Relaxed structures from a DFT study of C on As's site in GaAs (F-43m)

They can include metastable forms, forms that only their symmetry keeps from distorting, and reference structures, such as a clean host or a free molecule. Many lattices were held, and may come from another functional.

A supercell with the defect (31 As, 1 C and 32 Ga atoms, charge -1), relaxed in r2SCAN:
64
Lattice="0 11.3437 0 -11.3437 0 0 0 0 11.3437" pbc="T T T"
Ga -5.691 0 0
Ga -2.815 2.835 0
Ga -5.701 5.641 0.009
Ga 0.001 5.651 0
Ga -8.508 8.527 0
Ga -2.806 8.537 0.009
Ga -11.114 0.228 0.228
Ga -8.736 2.606 0.228
C -9.924 1.418 1.416
As -4.252 1.418 1.417
As -7.151 4.191 1.402
As -1.354 4.191 1.431
As -9.924 7.09 1.417
As -4.252 7.09 1.417
As -7.151 9.989 1.431
As -1.354 9.989 1.402
Ga -8.736 0.228 2.607
Ga -11.114 2.606 2.607
Ga -2.815 0 2.835
Ga -5.691 2.835 2.835
Ga -2.805 5.641 2.826
Ga -8.508 5.651 2.835
Ga -5.701 8.537 2.826
Ga 0.001 8.527 2.835
As -7.151 1.403 4.19
As -1.354 1.433 4.19
As -9.939 4.191 4.19
As -4.251 4.248 4.247
As -7.094 7.092 4.247
As -1.411 7.088 4.247
As -4.254 9.932 4.247
As -9.91 9.989 4.19
Ga -5.701 0.009 5.642
Ga -2.806 2.826 5.641
Ga -11.334 5.641 5.641
Ga -8.517 8.537 5.642
Ga 0.001 0 5.651
Ga -8.508 2.835 5.651
Ga -5.673 5.669 5.67
Ga -2.834 8.508 5.67
As -9.924 1.418 7.088
As -4.252 1.418 7.088
As -7.094 4.248 7.09
As -1.411 4.248 7.087
As -9.924 7.09 7.088
As -4.252 7.09 7.088
As -7.094 9.932 7.087
As -1.411 9.932 7.09
Ga -8.508 0 8.527
Ga -2.806 0.009 8.537
Ga -5.701 2.826 8.537
Ga 0.001 2.835 8.527
Ga -8.517 5.641 8.537
Ga -2.834 5.669 8.509
Ga -11.334 8.537 8.537
Ga -5.673 8.508 8.509
As -4.254 4.248 9.93
As -7.094 7.088 9.93
As -1.411 7.092 9.93
As -4.251 9.932 9.93
As -7.151 1.433 9.987
As -1.354 1.403 9.987
As -9.91 4.191 9.987
As -9.939 9.989 9.987

A supercell with the defect (107 As, 1 C and 108 Ga atoms, charge -1), relaxed in r2SCAN:
216
Lattice="0 17.0155 0 -17.0155 0 0 0 0 17.0155" pbc="T T T"
Ga -5.663 0.008 0.007
Ga -8.516 2.828 0.007
Ga -11.393 5.622 0.013
Ga -5.666 5.666 0.002
Ga -14.187 8.499 0.007
Ga -8.519 8.496 0.005
Ga -2.83 8.502 0.002
Ga -11.349 11.35 0.002
Ga -17.007 11.352 0.007
Ga -5.66 11.355 0.005
Ga -8.513 14.185 0.002
Ga -2.786 14.229 0.01
Ga -16.78 0.235 0.234
Ga -14.415 2.601 0.235
C -15.599 1.416 1.419
As -9.944 1.417 1.418
As -4.235 1.418 1.417
As -12.834 4.181 1.405
As -7.09 4.249 1.418
As -1.346 4.181 1.432
As -15.598 7.071 1.418
As -9.951 7.064 1.414
As -4.229 7.065 1.422
As -12.766 9.925 1.418
As -7.09 9.926 1.418
As -1.413 9.926 1.418
As -15.597 12.78 1.417
As -9.951 12.787 1.422
As -4.228 12.787 1.413
As -7.089 15.602 1.418
As -12.834 15.669 1.432
As -1.346 15.669 1.402
Ga -14.413 0.235 2.601
Ga -16.78 2.602 2.601
Ga -8.516 0.008 2.828
Ga -11.372 2.84 2.84
Ga -5.663 2.829 2.828
Ga -14.176 5.643 2.84
Ga -2.786 5.623 2.824
Ga -8.513 5.666 2.833
Ga -17.008 8.5 2.828
Ga -11.349 8.502 2.833
Ga -5.66 8.497 2.831
Ga -14.187 11.352 2.828
Ga -8.519 11.355 2.831
Ga -2.829 11.35 2.833
Ga -11.393 14.229 2.824
Ga -5.665 14.186 2.833
Ga -0.002 14.21 2.838
Ga -2.805 17.013 2.838
As -12.834 1.404 4.182
As -7.089 1.418 4.249
As -1.346 1.433 4.182
As -15.611 4.181 4.182
As -4.242 4.246 4.246
As -7.089 7.085 4.249
As -1.41 7.078 4.246
As -15.597 9.926 4.249
As -9.93 9.926 4.249
As -4.249 9.925 4.249
As -12.769 12.773 4.246
As -7.09 12.766 4.249
As -1.413 12.769 4.249
As -9.937 15.605 4.246
As -4.246 15.602 4.249
As -15.582 15.669 4.182
As -9.932 4.25 4.25
As -12.766 7.083 4.25
Ga -11.393 0.012 5.622
Ga -14.175 2.84 5.642
Ga -2.786 2.825 5.622
Ga -17.003 5.623 5.622
Ga -14.19 14.229 5.622
Ga -0.002 17.013 5.641
Ga -5.665 0.003 5.665
Ga -8.513 2.833 5.666
Ga -11.345 5.67 5.67
Ga -5.664 5.665 5.664
Ga -14.182 8.502 5.666
Ga -8.508 8.507 5.667
Ga -2.828 8.501 5.664
Ga -5.671 11.345 5.667
Ga -17.012 11.35 5.665
Ga -11.351 11.351 5.664
Ga -8.514 14.187 5.664
Ga -2.833 14.182 5.669
As -15.597 1.418 7.071
As -9.951 1.413 7.065
As -4.228 1.423 7.064
As -12.765 4.25 7.084
As -7.089 4.249 7.085
As -1.41 4.246 7.078
As -15.602 7.065 7.065
As -9.926 7.089 7.089
As -4.25 7.087 7.086
As -12.766 9.926 7.086
As -7.089 9.926 7.087
As -1.413 9.925 7.085
As -15.593 12.787 7.064
As -9.929 12.765 7.086
As -4.252 12.763 7.088
As -12.769 15.605 7.078
As -7.09 15.602 7.085
As -1.413 15.602 7.082
Ga -14.187 0.008 8.499
Ga -8.519 0.005 8.496
Ga -2.829 0.003 8.501
Ga -17.007 2.829 8.499
Ga -11.349 2.833 8.502
Ga -5.66 2.831 8.496
Ga -14.182 5.666 8.502
Ga -8.508 5.667 8.507
Ga -2.828 5.665 8.5
Ga -17.01 8.497 8.496
Ga -11.348 8.507 8.507
Ga -5.669 8.506 8.505
Ga -8.509 11.346 8.505
Ga -2.831 11.345 8.507
Ga -14.184 11.355 8.496
Ga -17.012 14.186 8.501
Ga -11.351 14.187 8.5
Ga -5.671 14.184 8.507
As -12.766 1.418 9.926
As -7.09 1.418 9.926
As -1.413 1.418 9.925
As -15.598 4.249 9.926
As -9.93 4.249 9.927
As -4.25 4.249 9.925
As -12.766 7.085 9.927
As -7.09 7.088 9.926
As -1.413 7.085 9.925
As -15.597 9.925 9.926
As -9.927 9.925 9.926
As -4.252 9.926 9.925
As -12.766 12.766 9.925
As -7.089 12.764 9.925
As -1.413 12.766 9.926
As -15.597 15.602 9.925
As -9.93 15.602 9.925
As -4.249 15.602 9.926
Ga -11.349 0.002 11.349
Ga -2.83 2.833 11.349
Ga -17.013 5.666 11.349
Ga -5.671 5.667 11.344
Ga -8.51 8.505 11.346
Ga -2.831 8.507 11.344
Ga -11.348 11.344 11.344
Ga -5.669 11.346 11.345
Ga -14.182 14.185 11.349
Ga -8.508 14.184 11.344
Ga -2.828 14.187 11.35
Ga -17.008 0.008 11.352
Ga -5.66 0.005 11.355
Ga -14.187 2.828 11.352
Ga -8.519 2.83 11.355
Ga -11.351 5.664 11.351
Ga -14.185 8.496 11.355
Ga -17.01 11.355 11.355
As -15.598 1.417 12.78
As -9.951 1.422 12.787
As -4.229 1.413 12.787
As -12.77 4.245 12.774
As -7.091 4.249 12.766
As -1.414 4.25 12.768
As -15.594 7.064 12.787
As -9.929 7.086 12.765
As -4.253 7.089 12.762
As -12.766 9.924 12.766
As -7.09 9.925 12.763
As -1.413 9.926 12.766
As -15.602 12.787 12.787
As -9.926 12.762 12.762
As -4.25 12.765 12.764
As -12.765 15.601 12.768
As -7.089 15.602 12.766
As -1.41 15.605 12.773
Ga -8.513 0.002 14.185
Ga -2.786 0.012 14.228
Ga -11.393 2.823 14.229
Ga -5.666 2.833 14.185
Ga -0.004 2.84 14.208
Ga -14.192 5.622 14.229
Ga -8.515 5.664 14.187
Ga -2.834 5.67 14.181
Ga -17.013 8.502 14.185
Ga -11.351 8.5 14.187
Ga -5.671 8.507 14.184
Ga -14.182 11.35 14.185
Ga -8.508 11.344 14.184
Ga -2.828 11.351 14.186
Ga -17.003 14.229 14.229
Ga -11.345 14.181 14.181
Ga -5.664 14.187 14.186
Ga -14.176 17.011 14.208
As -7.09 1.418 15.602
As -9.938 4.245 15.606
As -4.248 4.25 15.601
As -12.77 7.077 15.606
As -7.091 7.085 15.602
As -1.414 7.083 15.601
As -15.598 9.925 15.602
As -9.93 9.924 15.602
As -4.25 9.926 15.602
As -12.765 12.767 15.601
As -7.089 12.766 15.602
As -1.41 12.773 15.605
As -9.932 15.601 15.601
As -4.242 15.605 15.605
As -12.834 1.43 15.67
As -1.346 1.404 15.67
As -15.585 4.181 15.67
As -15.611 15.669 15.67
Ga -2.806 2.84 17.011
Ga -0.004 5.643 17.011
Ga -14.175 14.209 17.011
Ga -11.372 17.011 17.012

A supercell with the defect (31 As, 1 C and 32 Ga atoms, charge -1), relaxed in HSE06 with r2SCAN's correction to the forces for the k-mesh:
64
Lattice="0 11.3332 0 -11.3332 0 0 0 0 11.3332" pbc="T T T"
Ga -5.686 0 0
Ga -2.813 2.832 0
Ga -11.332 5.646 0
Ga -5.696 5.636 0.009
Ga -8.5 8.519 0
Ga -2.803 8.529 0.009
Ga -11.104 0.229 0.228
Ga -8.728 2.604 0.228
C -9.915 1.417 1.415
As -4.249 1.417 1.416
As -7.145 4.187 1.4
As -1.352 4.186 1.43
As -9.915 7.083 1.416
As -4.249 7.083 1.416
As -7.145 9.98 1.431
As -1.352 9.98 1.4
Ga -8.729 0.229 2.603
Ga -11.103 2.603 2.603
Ga -2.813 0 2.832
Ga -5.686 2.832 2.832
Ga -8.5 5.646 2.832
Ga -2.803 5.636 2.823
Ga -5.696 8.529 2.823
Ga 0.001 8.519 2.832
As -7.145 1.401 4.186
As -1.352 1.432 4.186
As -9.93 4.186 4.185
As -4.247 4.244 4.243
As -7.088 7.085 4.243
As -1.41 7.081 4.243
As -4.251 9.922 4.243
As -9.9 9.98 4.186
Ga -5.696 0.009 5.636
Ga 0.001 0 5.646
Ga -8.5 2.832 5.646
Ga -2.803 2.823 5.636
Ga -11.322 5.636 5.636
Ga -8.509 8.529 5.636
Ga -5.668 5.664 5.664
Ga -2.831 8.501 5.664
As -9.915 1.417 7.082
As -4.249 1.417 7.082
As -7.088 4.244 7.083
As -1.409 4.244 7.08
As -9.915 7.083 7.082
As -4.249 7.083 7.082
As -7.088 9.923 7.08
As -1.41 9.922 7.084
Ga -8.5 0 8.52
Ga -2.803 0.009 8.529
Ga -11.332 2.832 8.52
Ga -5.696 2.823 8.529
Ga -8.509 5.636 8.529
Ga -2.831 5.664 8.501
Ga -11.323 8.529 8.529
Ga -5.668 8.501 8.501
As -4.25 4.244 9.921
As -7.088 7.082 9.921
As -1.41 7.085 9.921
As -4.247 9.923 9.922
As -7.145 1.433 9.978
As -1.352 1.401 9.978
As -9.9 4.187 9.978
As -9.931 9.98 9.979

A supercell with the defect (31 As, 1 C and 32 Ga atoms, charge -1), relaxed in PBEsol with r2SCAN's correction to the forces for the k-mesh:
64
Lattice="0 11.3667 0 -11.3667 0 0 0 0 11.3667" pbc="T T T"
Ga -5.704 0 0
Ga -2.82 2.84 0
Ga -11.365 5.662 0
Ga -5.714 5.652 0.01
Ga -8.525 8.546 0
Ga -2.811 8.555 0.009
Ga -11.134 0.231 0.23
Ga -8.756 2.609 0.231
C -9.946 1.42 1.42
As -4.261 1.421 1.42
As -7.17 4.196 1.402
As -1.353 4.196 1.438
As -9.945 7.104 1.42
As -4.261 7.104 1.42
As -7.169 10.012 1.438
As -1.353 10.012 1.399
Ga -8.755 0.231 2.609
Ga -11.134 2.61 2.609
Ga -2.819 0 2.84
Ga -5.704 2.84 2.841
Ga -8.525 5.662 2.84
Ga -2.81 5.652 2.831
Ga -11.365 8.546 2.84
Ga -5.713 8.555 2.831
As -7.169 1.402 4.195
As -1.353 1.441 4.195
As -9.963 4.196 4.195
As -9.924 10.012 4.195
As -4.26 4.256 4.255
As -7.109 7.105 4.255
As -1.413 7.103 4.255
As -4.262 9.952 4.255
Ga -11.365 0 5.661
Ga -5.713 0.009 5.652
Ga -8.525 2.84 5.661
Ga -2.811 2.831 5.652
Ga -11.356 5.652 5.652
Ga -5.685 5.681 5.681
Ga -2.839 8.526 5.681
Ga -8.534 8.555 5.652
As -9.945 1.421 7.103
As -4.261 1.421 7.103
As -7.109 4.256 7.104
As -1.413 4.256 7.102
As -9.945 7.104 7.103
As -4.261 7.104 7.103
As -7.109 9.952 7.102
As -1.413 9.953 7.103
Ga -8.525 0 8.545
Ga 0.001 2.84 8.545
Ga -2.84 5.681 8.526
Ga -5.685 8.526 8.527
Ga -2.81 0.009 8.555
Ga -5.713 2.83 8.555
Ga -8.535 5.652 8.555
Ga -11.356 8.555 8.555
As -7.169 1.439 10.011
As -1.353 1.402 10.01
As -9.927 4.196 10.011
As -4.262 4.256 9.951
As -7.109 7.103 9.951
As -1.414 7.105 9.951
As -9.963 10.012 10.011
As -4.26 9.952 9.951
